Relaxed structures: Si2CGe

One point defect at a time was put into Si2CGe: Ge-on-Si antisite (4-fold site); Ge vacancy. The perfect cell has 36 atoms. Its lattice was held, and the atoms relaxed.

A neutral Ge-on-Si antisite (4-fold site) in Si2CGe (P3m1), 36-atom cell, relaxed in r2SCAN:
{"group": "R3m", "cell": {"a": 10.356, "c": 17.689}, "sites": [["C", "3a", 0, 0, 0.1507], ["C", "3a", 0, 0, 0.4868], ["C", "3a", 0, 0, 0.8201], ["C", "18c", 0.0004, 0.3336, 0.8203], ["Ge", "3a", 0, 0, 0.2642], ["Ge", "9b", 0.1049, 0.5524, 0.9904], ["Ge", "9b", 0.1109, 0.5554, 0.6555], ["Ge", "9b", 0.111, 0.5555, 0.3223], ["Si", "3a", 0, 0, 0.5951], ["Si", "3a", 0, 0, 0.9284], ["Si", "9b", 0.1106, 0.5553, 0.1237], ["Si", "9b", 0.1108, 0.2216, 0.1226], ["Si", "9b", 0.111, 0.5555, 0.4564], ["Si", "18c", 0.0006, 0.3337, 0.595]]}

A neutral Ge-on-Si antisite (4-fold site) in Si2CGe (P3m1), 36-atom cell, relaxed in PBEsol:
{"group": "R3m", "cell": {"a": 10.235, "c": 17.812}, "sites": [["C", "3a", 0, 0, 0.1503], ["C", "3a", 0, 0, 0.486], ["C", "3a", 0, 0, 0.8195], ["C", "18c", 0.0005, 0.3336, 0.8196], ["Ge", "3a", 0, 0, 0.2627], ["Ge", "9b", 0.1035, 0.5517, 0.9919], ["Ge", "9b", 0.1109, 0.5555, 0.657], ["Ge", "9b", 0.111, 0.2219, 0.6572], ["Si", "3a", 0, 0, 0.5931], ["Si", "3a", 0, 0, 0.9267], ["Si", "9b", 0.1107, 0.5553, 0.1247], ["Si", "9b", 0.1109, 0.2217, 0.1235], ["Si", "9b", 0.1111, 0.2222, 0.7906], ["Si", "18c", 0.0009, 0.3341, 0.5932]]}

A neutral Ge vacancy in Si2CGe (P3m1), 36-atom cell, relaxed in r2SCAN:
{"group": "R3m", "cell": {"a": 10.356, "c": 17.689}, "sites": [["C", "9b", 0.2177, 0.1088, 0.9309], ["C", "9b", 0.2192, 0.4384, 0.9336], ["C", "9b", 0.2216, 0.4432, 0.2658], ["Ge", "3a", 0, 0, 0.4356], ["Ge", "3a", 0, 0, 0.7633], ["Ge", "18c", 0.0167, 0.3445, 0.767], ["Si", "3a", 0, 0, 0.2209], ["Si", "3a", 0, 0, 0.5697], ["Si", "3a", 0, 0, 0.8954], ["Si", "9b", 0.1648, 0.0824, 0.0387], ["Si", "9b", 0.22, 0.4399, 0.3736], ["Si", "9b", 0.2212, 0.4423, 0.0406], ["Si", "18c", 0.0021, 0.3376, 0.5688]]}

A neutral Ge vacancy in Si2CGe (P3m1), 36-atom cell, relaxed in PBEsol:
{"group": "R3m", "cell": {"a": 10.235, "c": 17.812}, "sites": [["C", "9b", 0.2186, 0.1093, 0.9303], ["C", "9b", 0.2202, 0.4405, 0.933], ["C", "9b", 0.2214, 0.4427, 0.2657], ["Ge", "3a", 0, 0, 0.4376], ["Ge", "3a", 0, 0, 0.7636], ["Ge", "18c", 0.0195, 0.3457, 0.768], ["Si", "3a", 0, 0, 0.2208], ["Si", "3a", 0, 0, 0.5715], ["Si", "3a", 0, 0, 0.8958], ["Si", "9b", 0.1627, 0.0813, 0.0369], ["Si", "9b", 0.2184, 0.4368, 0.3731], ["Si", "9b", 0.2214, 0.4427, 0.0394], ["Si", "18c", 0.0016, 0.3316, 0.9026]]}
